Relaxed structures: Co3Si

In Co3Si, one Si atom in 6 was replaced by Ti, V or W. All runs used one cell of 24 atoms, in which the atoms and the lattice relaxed.

Co3Si (P63/mmc), relaxed in mBEEF (VASP):
{"group": "P6_3/mmc", "cell": {"a": 4.862, "c": 3.887}, "sites": [["Co", "6h", 0.1664, 0.3329, 0.75], ["Si", "2c", "1/3", "2/3", 0.25]]}

Ti substituting for Si in Co3Si (P63/mmc), 1 in 6, relaxed in r2SCAN (our DFT code):
{"group": "R32", "cell": {"a": 8.518, "c": 11.796}, "sites": [["Co", "9d", 0, 0.499, 0], ["Co", "9e", 0, 0.8347, 0.5], ["Co", "18f", 0.0013, 0.8307, 0.169], ["Co", "18f", 0.0043, 0.5026, 0.3322], ["Si", "6c", 0, 0, 0.3326], ["Si", "9e", 0, 0.337, 0.5], ["Ti", "3a", 0, 0, 0]]}

Ti substituting for Si in Co3Si (P63/mmc), 1 in 6, relaxed in PBEsol (our DFT code):
{"group": "R32", "cell": {"a": 8.509, "c": 11.772}, "sites": [["Co", "9d", 0, 0.499, 0], ["Co", "9e", 0, 0.8346, 0.5], ["Co", "18f", 0.0012, 0.831, 0.1689], ["Co", "18f", 0.0038, 0.5025, 0.3322], ["Si", "6c", 0, 0, 0.3327], ["Si", "9e", 0, 0.3366, 0.5], ["Ti", "3a", 0, 0, 0]]}

Ti substituting for Si in Co3Si (P63/mmc), 1 in 6, relaxed in r2SCAN+rVV10 (our DFT code):
{"group": "R32", "cell": {"a": 8.496, "c": 11.768}, "sites": [["Co", "9d", 0, 0.8345, 0], ["Co", "9e", 0, 0.499, 0.5], ["Co", "18f", 0.0013, 0.8307, 0.6689], ["Co", "18f", 0.0042, 0.5025, 0.8322], ["Si", "6c", 0, 0, 0.1674], ["Si", "9d", 0, 0.3369, 0], ["Ti", "3b", 0, 0, 0.5]]}

Ti substituting for Si in Co3Si (P63/mmc), 1 in 6, relaxed in mBEEF (VASP):
{"group": "R32", "cell": {"a": 8.47, "c": 11.735}, "sites": [["Co", "9d", 0, 0.4994, 0], ["Co", "9e", 0, 0.8346, 0.5], ["Co", "18f", 0.0012, 0.8305, 0.1689], ["Co", "18f", 0.0047, 0.5028, 0.3323], ["Si", "6c", 0, 0, 0.3325], ["Si", "9e", 0, 0.3367, 0.5], ["Ti", "3a", 0, 0, 0]]}

Ti substituting for Si in Co3Si (P63/mmc), 1 in 6, relaxed in HSE06 (our DFT code):
{"group": "R32", "cell": {"a": 8.476, "c": 11.738}, "sites": [["Co", "9d", 0, 0.4993, 0], ["Co", "9e", 0, 0.8349, 0.5], ["Co", "18f", 0.0016, 0.8306, 0.1684], ["Co", "18f", 0.0053, 0.5029, 0.3327], ["Si", "6c", 0, 0, 0.3322], ["Si", "9e", 0, 0.3371, 0.5], ["Ti", "3a", 0, 0, 0]]}

V substituting for Si in Co3Si (P63/mmc), 1 in 6, relaxed in r2SCAN (our DFT code):
{"group": "R32", "cell": {"a": 8.492, "c": 11.754}, "sites": [["Co", "9d", 0, 0.499, 0], ["Co", "9e", 0, 0.834, 0.5], ["Co", "18f", 0.0004, 0.832, 0.1674], ["Co", "18f", 0.001, 0.5012, 0.3325], ["Si", "6c", 0, 0, 0.3327], ["Si", "9e", 0, 0.336, 0.5], ["V", "3a", 0, 0, 0]]}

V substituting for Si in Co3Si (P63/mmc), 1 in 6, relaxed in PBEsol (our DFT code):
{"group": "R32", "cell": {"a": 8.485, "c": 11.733}, "sites": [["Co", "9d", 0, 0.8339, 0], ["Co", "9e", 0, 0.4991, 0.5], ["Co", "18f", 0.0003, 0.832, 0.6673], ["Co", "18f", 0.0005, 0.501, 0.8324], ["Si", "6c", 0, 0, 0.1673], ["Si", "9d", 0, 0.3356, 0], ["V", "3b", 0, 0, 0.5]]}

V substituting for Si in Co3Si (P63/mmc), 1 in 6, relaxed in r2SCAN+rVV10 (our DFT code):
{"group": "R32", "cell": {"a": 8.47, "c": 11.727}, "sites": [["Co", "9d", 0, 0.8339, 0], ["Co", "9e", 0, 0.499, 0.5], ["Co", "18f", 0.0004, 0.8319, 0.6674], ["Co", "18f", 0.001, 0.5012, 0.8325], ["Si", "6c", 0, 0, 0.1672], ["Si", "9d", 0, 0.3358, 0], ["V", "3b", 0, 0, 0.5]]}

V substituting for Si in Co3Si (P63/mmc), 1 in 6, relaxed in mBEEF (VASP):
{"group": "R32", "cell": {"a": 8.442, "c": 11.695}, "sites": [["Co", "9d", 0, 0.834, 0], ["Co", "9e", 0, 0.4993, 0.5], ["Co", "18f", 0.0004, 0.8318, 0.6674], ["Co", "18f", 0.0015, 0.5015, 0.8326], ["Si", "6c", 0, 0, 0.1672], ["Si", "9d", 0, 0.3357, 0], ["V", "3b", 0, 0, 0.5]]}

V substituting for Si in Co3Si (P63/mmc), 1 in 6, relaxed in HSE06 (our DFT code):
{"group": "R32", "cell": {"a": 8.444, "c": 11.704}, "sites": [["Co", "9d", 0, 0.4991, 0], ["Co", "9e", 0, 0.834, 0.5], ["Co", "18f", 0.0006, 0.8319, 0.1669], ["Co", "18f", 0.0018, 0.5017, 0.3329], ["Si", "6c", 0, 0, 0.3326], ["Si", "9e", 0, 0.336, 0.5], ["V", "3a", 0, 0, 0]]}

W substituting for Si in Co3Si (P63/mmc), 1 in 6, relaxed in r2SCAN (our DFT code):
{"group": "R32", "cell": {"a": 8.531, "c": 11.815}, "sites": [["Co", "9d", 0, 0.4987, 0], ["Co", "9e", 0, 0.8347, 0.5], ["Co", "18f", 0.001, 0.8305, 0.1689], ["Co", "18f", 0.0037, 0.5026, 0.3321], ["Si", "6c", 0, 0, 0.3328], ["Si", "9e", 0, 0.3357, 0.5], ["W", "3a", 0, 0, 0]]}

W substituting for Si in Co3Si (P63/mmc), 1 in 6, relaxed in PBEsol (our DFT code):
{"group": "R32", "cell": {"a": 8.525, "c": 11.795}, "sites": [["Co", "9d", 0, 0.8346, 0], ["Co", "9e", 0, 0.4987, 0.5], ["Co", "18f", 0.0008, 0.8304, 0.6688], ["Co", "18f", 0.0034, 0.5023, 0.8321], ["Si", "6c", 0, 0, 0.1672], ["Si", "9d", 0, 0.3353, 0], ["W", "3b", 0, 0, 0.5]]}

W substituting for Si in Co3Si (P63/mmc), 1 in 6, relaxed in r2SCAN+rVV10 (our DFT code):
{"group": "R32", "cell": {"a": 8.509, "c": 11.787}, "sites": [["Co", "9d", 0, 0.4987, 0], ["Co", "9e", 0, 0.8346, 0.5], ["Co", "18f", 0.0009, 0.8304, 0.1689], ["Co", "18f", 0.0037, 0.5026, 0.3321], ["Si", "6c", 0, 0, 0.333], ["Si", "9e", 0, 0.3356, 0.5], ["W", "3a", 0, 0, 0]]}

W substituting for Si in Co3Si (P63/mmc), 1 in 6, relaxed in mBEEF (VASP):
{"group": "R32", "cell": {"a": 8.476, "c": 11.746}, "sites": [["Co", "9d", 0, 0.4989, 0], ["Co", "9e", 0, 0.8344, 0.5], ["Co", "18f", 0.0006, 0.8306, 0.1687], ["Co", "18f", 0.0036, 0.5027, 0.3323], ["Si", "6c", 0, 0, 0.3331], ["Si", "9e", 0, 0.3351, 0.5], ["W", "3a", 0, 0, 0]]}

W substituting for Si in Co3Si (P63/mmc), 1 in 6, relaxed in HSE06 (our DFT code):
{"group": "R32", "cell": {"a": 8.482, "c": 11.771}, "sites": [["Co", "9d", 0, 0.8347, 0], ["Co", "9e", 0, 0.4987, 0.5], ["Co", "18f", 0.0011, 0.8304, 0.6681], ["Co", "18f", 0.0048, 0.5032, 0.8326], ["Si", "6c", 0, 0, 0.1673], ["Si", "9d", 0, 0.3357, 0], ["W", "3b", 0, 0, 0.5]]}
